Monoclinic TlNiO2F2 from first principles

The starting structure is that of NaVO2F2 (P21), with V replaced by Ni, and Na replaced by Tl.

Method
VASP relaxed the atoms and the lattice in PBE+U, with PBE PAW potentials (O, F, Ni_pv, Tl_d), a 520 eV cutoff, Gaussian smearing of 0.05 eV, U = 6.2 eV on Ni d and 4×6×4 k-points along the computed cell's own vectors. r2SCAN was run once at that geometry, with no U, from the same starting spins. The spins are collinear and spin–orbit coupling is left out, so no moment has an orbital part. An atom's moment is the part within a sphere round it, so the atoms' moments needn't add up to the cell's. In a test, such moments on V to Ni lay typically 0.2 to 0.4 μB from measured ordered moments. In a test, a search of spin orders like the one below ended with antiparallel spins for three in four known antiferromagnets, and with parallel ones for seven in eight ferromagnets.

Computing times, on virtual CPUs of a shared Intel Xeon server
Method | k-points | Work | Runs | Total CPU time
PBE+U (VASP) | 4×6×4 | 1 cell of 12 atoms, relaxed | 14 | 26 h
r2SCAN (VASP) | 4×6×4 | 1 cell of 12 atoms, fixed geometry | 1 | 71 min
A total includes any relaxation, mostly from another method's geometry, and further runs for band edges, spin states, other properties or references, whose cells and meshes can differ.

The atoms moved far, or the cell changed much in shape, as it relaxed. So its bonds may not be those of the starting structure. In a metal, r2SCAN tends to overstate moments. The PBE+U formation energy is against the pure elements, each relaxed by the same method but with no U on Ni. It includes the fitted corrections of Wang et al. (2021) that the Materials Project uses: −0.687 eV for each O, −0.462 eV for each F and −2.541 eV for each Ni. In a test on known compounds, such values lay typically 0.05 eV per atom from measured enthalpies, and over 0.18 in one case of ten. It doesn't show whether the crystal is stable against other compounds.

Structure
The crystal is monoclinic (P21/m). Its 12-atom cell in JSON:
{"lattice_angstrom": [[5.8783, 0.0, 0.2947], [0.0, 3.769, 0.0], [-1.9389, 0.0, 6.571]], "species": ["O", "O", "O", "O", "F", "F", "F", "F", "Ni", "Ni", "Tl", "Tl"], "fractional": [[0.6442, 0.2402, 0.63], [0.3558, 0.7402, 0.37], [0.88, 0.7402, 0.8863], [0.12, 0.2402, 0.1137], [0.3515, 0.7402, 0.9917], [0.6485, 0.2402, 0.0083], [0.1693, 0.2402, 0.6823], [0.8307, 0.7402, 0.3177], [0.92, 0.2402, 0.8449], [0.08, 0.7402, 0.1551], [0.4429, 0.7402, 0.7068], [0.5571, 0.2402, 0.2932]]}

Spin moments in μB, in the same order of atoms:
PBE+U: −0.11 −0.11 −0.30 −0.30 0.00 0.00 0.04 0.04 1.41 1.41 0.01 0.01
r2SCAN: −0.03 −0.03 −0.08 −0.08 0.04 0.04 0.06 0.06 1.04 1.04 0.01 0.01

Results
Property | Method and value
Net spin moment of the 12-atom cell | PBE+U gives 2.00 μB, r2SCAN gives 2.06 μB
Formation energy | PBE+U gives −1.432 eV/atom
Volume | PBE+U gives 12.31 Å³ per atom

In PBE+U the state given has parallel spins, and no gap or one of under 0.1 eV. Its spins started with sizes of 3 μB on Ni. The crystal was first relaxed from a start with parallel spins, and two other patterns of signs were then tried at that geometry. The first state is the one given. The nearest other had antiparallel spins that cancel, and lay 19 meV per atom of Ni above it. An order that wasn't tried may lie lower. The relaxation kept the symmetry of the atoms and their starting spins. Any distortions of under 0.02 Å were then averaged out. The crystal started in the space group P21 and ended in P21/m.